Relaxed structures: IrPdGe

In IrPdGe, every Ir atom was replaced by Co, Ni or Pt. Each began in the structure of IrPdGe, and the atoms and the lattice relaxed within its symmetry.

CoPdGe (P-62m), held on the lattice of IrPdGe, spin-polarized, relaxed in PBE (VASP):
{"group": "P-62m", "cell": {"a": 6.475, "c": 3.828}, "sites": [["Co", "3f", 0, 0.2471, 0], ["Ge", "1b", 0, 0, 0.5], ["Ge", "2c", "1/3", "2/3", 0], ["Pd", "3g", 0, 0.598, 0.5]]}
